Relaxed structures: MoC

Films of MoC with (11-20) faces were cut to different thicknesses. Each has the bulk's composition, and bare surfaces. The in-plane lattice was held at the bulk's, and all atoms relaxed.

The (11-20) surface of MoC (P-6m2), 4.4 Å film, relaxed in PBE:
6
Lattice="5.0492 0 0 0 2.826 0 0 0 15.9134" pbc="T T F"
Mo 2.41 0 6.613
C 0.946 1.413 6.657
Mo 5.04 0 7.957
C 3.395 1.413 7.957
Mo 2.41 0 9.3
C 0.946 1.413 9.257

The (11-20) surface of MoC (P-6m2), 4.4 Å film, relaxed in r2SCAN:
6
Lattice="5.0412 0 0 0 2.8183 0 0 0 15.9134" pbc="T T F"
Mo 2.404 0 6.615
C 0.945 1.409 6.659
Mo 5.031 0 7.957
C 3.394 1.409 7.957
Mo 2.404 0 9.298
C 0.945 1.409 9.254

The (11-20) surface of MoC (P-6m2), 5.8 Å film, relaxed in PBE:
8
Lattice="5.0492 0 0 0 2.826 0 0 0 17.37" pbc="T T F"
Mo 2.408 0 6.607
C 0.954 1.413 6.67
C 3.377 1.413 7.936
Mo 5.042 0 7.959
Mo 2.517 0 9.411
C 0.853 1.413 9.434
C 3.479 1.413 10.7
Mo 4.933 0 10.763

The (11-20) surface of MoC (P-6m2), 5.8 Å film, relaxed in r2SCAN:
8
Lattice="5.0412 0 0 0 2.8183 0 0 0 17.37" pbc="T T F"
Mo 2.402 0 6.612
C 0.952 1.409 6.674
C 3.376 1.409 7.934
Mo 5.033 0 7.962
Mo 2.513 0 9.408
C 0.855 1.409 9.436
C 3.473 1.409 10.696
Mo 4.922 0 10.758

The (11-20) surface of MoC (P-6m2), 7.3 Å film, relaxed in PBE:
10
Lattice="5.0492 0 0 0 2.826 0 0 0 18.8267" pbc="T T F"
Mo 2.424 0 6.593
C 0.97 1.413 6.673
C 3.367 1.413 7.947
Mo 5.033 0 7.963
Mo 2.512 0 9.413
C 0.829 1.413 9.413
Mo 5.033 0 10.863
C 3.367 1.413 10.879
Mo 2.424 0 12.234
C 0.97 1.413 12.154

The (11-20) surface of MoC (P-6m2), 7.3 Å film, relaxed in r2SCAN:
10
Lattice="5.0412 0 0 0 2.8183 0 0 0 18.8267" pbc="T T F"
Mo 2.419 0 6.598
C 0.966 1.409 6.676
C 3.364 1.409 7.949
Mo 5.025 0 7.967
Mo 2.51 0 9.413
C 0.829 1.409 9.413
Mo 5.025 0 10.859
C 3.364 1.409 10.878
Mo 2.419 0 12.228
C 0.966 1.409 12.15

The (11-20) surface of MoC (P-6m2), 8.7 Å film, relaxed in PBE:
12
Lattice="5.0492 0 0 0 2.826 0 0 0 20.2834" pbc="T T F"
Mo 2.43 0 6.591
C 0.975 1.413 6.669
Mo 5.039 0 7.955
C 3.367 1.413 7.956
Mo 2.509 0 9.419
C 0.827 1.413 9.416
Mo 5.034 0 10.864
C 3.352 1.413 10.868
Mo 2.514 0 12.328
C 0.842 1.413 12.327
C 3.5 1.413 13.615
Mo 4.955 0 13.692

The (11-20) surface of MoC (P-6m2), 8.7 Å film, relaxed in r2SCAN:
12
Lattice="5.0412 0 0 0 2.8183 0 0 0 20.2834" pbc="T T F"
Mo 2.424 0 6.597
C 0.972 1.409 6.671
Mo 5.031 0 7.961
C 3.365 1.409 7.958
Mo 2.506 0 9.42
C 0.827 1.409 9.418
Mo 5.026 0 10.863
C 3.347 1.409 10.866
Mo 2.511 0 12.322
C 0.844 1.409 12.325
C 3.492 1.409 13.612
Mo 4.944 0 13.687
